Computed properties of Bi6Se3O14Cl2 (P-1)

Bi6Se3O14Cl2 was built from Bi6Se3O14Br2 (P-1) by replacing Br by Cl. The last HSE06 run on this cell left a force of 0.06 eV/Å, so it isn't at rest in the electronic state that this run found.

We optimised the atoms and lattice with plane-wave HSE06 in our DFT code, keeping the symmetry. For comparison we relaxed it with r2SCAN (our DFT code).

Computing times, on virtual CPUs of a shared AMD EPYC server
Method | k-points | One run
HSE06 (our DFT code) | 3×2×2 | 92 s on 8 CPUs
r2SCAN (our DFT code) | 3×2×2 | 72 s on 4 CPUs
r2SCAN+rVV10 (our DFT code) | 3×2×2 | 46 s on 4 CPUs
HLE17 (VASP) | 3×2×2 | not given
sX-LDA (VASP) | 2×1×1 | not given
One run is the wall time to compute the 50-atom cell from scratch, at fixed geometry with those k-points, plus any analysis of its bands, orbitals and charges, which differs between methods.

Spin-orbit coupling is left out of the properties listed below, though the crystal holds Bi.

Property | HSE06 | r2SCAN
Band gap (eV) | 4.50 | 3.78
Formation energy (eV/atom) | −1.072 | −1.210
Volume per atom (Å³) | 17.35 | 17.01

In HSE06 the gap is indirect.

At 0 K, PBEsol in our DFT code finds no imaginary vibration at the zone centre.

The crystal is triclinic (P-1). Its primitive cell in extended XYZ format, in Å:
50
Lattice="7.1486 0.0035 0.0326 2.3248 10.8842 -0.039 1.789 4.4722 11.1402" pbc="T T T"
O 7.233 6.323 3.183
O 4.029 9.037 7.951
O 3.947 8.502 2.863
O 7.315 6.857 8.271
O 8.424 5.332 10.283
O 2.838 10.028 0.851
O 9.127 8.723 4.77
O 2.136 6.637 6.364
O 6.519 8.354 6.212
O 4.743 7.006 4.922
O 4.405 1.221 0.578
O 6.857 14.139 10.555
O 4.753 10.143 4.896
O 6.509 5.217 6.238
O 8.777 7.563 1.524
O 2.485 7.797 9.609
O 6.241 7.813 1.263
O 5.021 7.547 9.871
O 7.48 10.571 2.416
O 3.782 4.788 8.717
O 4.953 11.331 2.207
O 6.31 4.028 8.927
O 9.878 11.261 6.141
O 1.384 4.099 4.992
O 5.14 13.178 6.17
O 6.123 2.182 4.964
O 7.338 11.04 6.117
O 3.924 4.32 5.017
Se 4.193 1.063 2.278
Se 7.069 14.297 8.856
Se 2.754 3.127 4.744
Se 8.508 12.233 6.39
Se 7.379 6.597 1.496
Se 3.883 8.763 9.638
Cl 7.071 10.189 9.303
Cl 4.191 5.171 1.831
Cl 3.952 12.655 9.313
Cl 7.311 2.705 1.82
Bi 5.991 8.537 4.029
Bi 5.271 6.823 7.105
Bi 2.968 10.305 3.637
Bi 8.294 5.055 7.497
Bi 2.747 6.714 4.209
Bi 8.516 8.646 6.925
Bi 7.935 10.038 0.025
Bi 3.328 5.322 11.109
Bi 3.833 7.994 0.75
Bi 7.429 7.366 10.384
Bi 5.058 11.007 6.818
Bi 6.204 4.353 4.316